Relaxed structures: VMnAl2

One point defect at a time was put into VMnAl2: Al-on-V antisite; Mn-on-V antisite; He interstitial. The perfect cell has 32 atoms. Its lattice was held, and the atoms relaxed.

VMnAl2 (P4/mmm), spin-polarized, relaxed in r2SCAN:
{"group": "P4/mmm", "cell": {"a": 2.68, "c": 7.77}, "sites": [["Al", "2h", 0.5, 0.5, 0.2561], ["Mn", "1b", 0, 0, 0.5], ["V", "1a", 0, 0, 0]]}

VMnAl2 (P4/mmm), spin-polarized, relaxed in PBEsol:
{"group": "P4/mmm", "cell": {"a": 2.68, "c": 7.449}, "sites": [["Al", "2h", 0.5, 0.5, 0.2637], ["Mn", "1b", 0, 0, 0.5], ["V", "1a", 0, 0, 0]]}

A neutral Al-on-V antisite in VMnAl2 (P4/mmm), 32-atom cell, spin-polarized, relaxed in r2SCAN (doubtful):
{"group": "I4/mmm", "cell": {"a": 7.579, "c": 15.54}, "sites": [["Al", "2a", 0, 0, 0], ["Al", "16n", 0, 0.2505, 0.371], ["Al", "16n", 0, 0.2517, 0.1317], ["Mn", "4d", 0, 0.5, 0.25], ["Mn", "4e", 0, 0, 0.2522], ["Mn", "8f", 0.25, 0.25, 0.25], ["V", "2b", 0, 0, 0.5], ["V", "4c", 0, 0.5, 0], ["V", "8h", 0.2459, 0.2459, 0]]}

A neutral Al-on-V antisite in VMnAl2 (P4/mmm), 32-atom cell, spin-polarized, relaxed in PBEsol:
{"group": "I4/mmm", "cell": {"a": 7.579, "c": 14.899}, "sites": [["Al", "2a", 0, 0, 0], ["Al", "16n", 0, 0.2508, 0.3693], ["Al", "16n", 0, 0.2514, 0.1345], ["Mn", "4d", 0, 0.5, 0.25], ["Mn", "4e", 0, 0, 0.254], ["Mn", "8f", 0.25, 0.25, 0.25], ["V", "2b", 0, 0, 0.5], ["V", "4c", 0, 0.5, 0], ["V", "8h", 0.2454, 0.2454, 0]]}

A neutral Mn-on-V antisite in VMnAl2 (P4/mmm), 32-atom cell, spin-polarized, relaxed in r2SCAN (doubtful):
{"group": "I4/mmm", "cell": {"a": 7.579, "c": 15.54}, "sites": [["Al", "16n", 0, 0.2497, 0.3704], ["Al", "16n", 0, 0.2499, 0.1279], ["Mn", "2a", 0, 0, 0], ["Mn", "4d", 0, 0.5, 0.25], ["Mn", "4e", 0, 0, 0.2486], ["Mn", "8f", 0.25, 0.25, 0.25], ["V", "2b", 0, 0, 0.5], ["V", "4c", 0, 0.5, 0], ["V", "8h", 0.2457, 0.2457, 0.5]]}

A neutral Mn-on-V antisite in VMnAl2 (P4/mmm), 32-atom cell, spin-polarized, relaxed in PBEsol:
{"group": "I4/mmm", "cell": {"a": 7.579, "c": 14.899}, "sites": [["Al", "16n", 0, 0.2488, 0.1307], ["Al", "16n", 0, 0.2503, 0.3685], ["Mn", "2a", 0, 0, 0], ["Mn", "4d", 0, 0.5, 0.25], ["Mn", "4e", 0, 0, 0.2504], ["Mn", "8f", 0.25, 0.25, 0.25], ["V", "2b", 0, 0, 0.5], ["V", "4c", 0, 0.5, 0], ["V", "8h", 0.249, 0.249, 0.5]]}

A neutral He interstitial in VMnAl2 (P4/mmm), 32-atom cell, spin-polarized, relaxed in r2SCAN (doubtful):
33
Lattice="-5.3595 5.3595 0 -5.3595 -5.3595 0 5.3595 0 7.7702" pbc="T T T"
V -5.389 -2.65 0.021
V -5.421 0.05 0.023
V -8.124 0.085 0.047
V -2.729 2.741 0.023
Al -1.444 -1.236 1.8
Al -4.07 -3.969 2.006
Al -6.753 -1.286 2.021
Al -4.067 -1.291 2.015
Al -6.738 1.405 2.012
Al -4.05 1.37 1.992
Al -1.389 1.388 2.015
Al -4.085 4.059 2.012
Mn -2.795 -2.675 3.888
He -1.058 -1.622 3.856
Mn -5.42 0.02 3.887
Mn -2.765 0.085 3.886
Mn -0.005 0.115 3.888
Mn 2.626 0.053 3.886
Mn -5.258 2.579 3.893
Mn -2.7 2.74 3.887
Mn -0.057 2.737 3.887
Al -1.379 -3.954 5.76
Al -4.067 -1.291 5.758
Al 1.275 -1.301 5.76
Al -4.049 1.369 5.783
Al -1.389 1.387 5.758
Al 1.289 1.391 5.766
Al -1.394 4.074 5.753
Al -1.438 -1.242 5.954
V -0.06 -5.309 7.749
V 2.629 -2.62 7.749
V 2.59 0.09 7.722
V -0.027 2.707 7.752
